Crystal record: Li5YO4 (C2/m)

This crystal was built from Li5AuO4 (C2/m) by replacing Au by Y.

Our DFT code relaxed the cell in r2SCAN, with our DFT code's soft PAW datasets, plane waves to 500 eV, Gaussian smearing of 0.02 eV. That geometry also served for the hybrid HSE06 (VASP). A copy was also relaxed with PBEsol (our DFT code).

Computing times, on virtual CPUs of a shared AMD EPYC server
Method | k-points | One run
r2SCAN (our DFT code) | 6×6×6 | 42 s on 1 CPU
PBEsol (our DFT code) | 6×6×6 | 20 s on 1 CPU
r2SCAN+D3(BJ) (our DFT code) | 6×6×6 | 88 s on 1 CPU
HSE06 (VASP) | 4×4×3 | not given
HSE06+BSE (VASP) | 7×7×6 | not given
One run is the wall time to compute the 10-atom cell from scratch, at fixed geometry with those k-points, plus any analysis of its bands, orbitals and charges, which differs between methods. The time of a method with +BSE in its name includes its semilocal bands and screening, but not the run whose gap it borrows.

A machine-learned potential finds that this structure, once disturbed, distorts and gains at least 80 meV per atom.

The crystal is monoclinic (C2/m). Its primitive cell in extended XYZ format, in Å:
10
Lattice="2.3409 -5.1483 0.1032 2.3409 5.1483 0.1032 -0.8202 0 4.5632" pbc="T T T"
Li 0 0 0
Li 2.341 -2.458 0.103
Li 2.341 2.458 0.103
Li 1.931 -2.838 2.385
Li 1.931 2.838 2.385
O 2.903 -1.525 3.585
O 0.958 1.525 1.184
O 0.958 -1.525 1.184
O 2.903 1.525 3.585
Y 1.931 0 2.385

Y has 4 O at 2.17 Å.

Property | Method and value
Band gap (eV) | r2SCAN gives 2.30, HSE06 gives 3.31, PBEsol gives 1.76
Formation energy (eV/atom) | r2SCAN gives −2.271, PBEsol gives −2.139
Volume per atom (Å³) | r2SCAN gives 11.09, PBEsol gives 11.05
Harmonic-mean electron mass (m_e) | r2SCAN gives 0.719, PBEsol gives 0.646
Mean electronic permittivity | r2SCAN gives 3.21, PBEsol gives 3.55

In r2SCAN the gap is direct; the valence edge is mainly O p; the conduction edge is mainly Y d, Li s and Y s. Excitons were added by the Bethe-Salpeter equation (HSE06+BSE, in VASP), on r2SCAN bands moved rigidly to the gap of HSE06. In tests, such excitons' binding energies lay 10 to 90% above those of published calculations. The ions are held still. In a polar crystal their screening weakens the real binding, at times severalfold if it is well under 1 eV. In HSE06+BSE, the lowest direct exciton's binding energy is 0.83 eV. The binding energy counts from the smallest direct gap, and that exciton is dark or weak.

At 0 K, r2SCAN finds it unstable, with imaginary vibration at the zone centre (down to 101i cm⁻¹).